Crystal record: Rb4LiF5 (R-3m)

Rb4LiF5 was built from Na4LiF5 (R-3m; itself made from NaF by substitution) by replacing Na by Rb.

Method
VASP relaxed the cell in PBEsol, with PBE PAW potentials (Li_sv, F, Rb_sv), a 520 eV cutoff, Gaussian smearing of 0.1 eV. A copy was also relaxed with the machine-learned potential SevenNet-0.

Computing times, on virtual CPUs of a shared server
Method | k-points | One run
PBEsol (VASP) | 8×8×8 | 5.1 min on 4 CPUs
SevenNet-0 | n/a | under 1 s on 1 CPU
One run is the wall time to compute the 10-atom cell from scratch, at fixed geometry with those k-points, plus any analysis of its bands, orbitals and charges, which differs between methods.

A machine-learned potential finds that this structure, once disturbed, distorts and gains at least 74 meV per atom.

Properties
Property | PBEsol | SevenNet-0
Band gap (eV) | 5.62 | n/a
Formation energy (eV/atom) | −2.621 | −2.591
Volume per atom (Å³) | 19.05 | 20.32
Harmonic-mean electron mass (m_e) | 0.486 | n/a

In PBEsol the gap is indirect; the valence edge is mainly F p; the conduction edge is mainly Rb s and F s.

Stability
At 0 K, SevenNet-0 finds it unstable against strain.

Structure
The crystal is trigonal (R-3m). Its primitive cell in extended XYZ format, in Å:
10
Lattice="1.8723 3.2428 0 -1.8723 3.2428 0 0 -2.1619 15.6886" pbc="T T T"
Li 0 2.162 7.844
F 0 2.162 12.27
F 0 0 0
F 0 2.162 3.418
F 0 4.324 6.819
F 0 0 8.87
Rb 0 4.324 10.563
Rb 0 0 13.979
Rb 0 4.324 1.709
Rb 0 0 5.126

Rb has 6 F at 2.75 to 2.76 Å; Li has 6 F at 2.39 Å.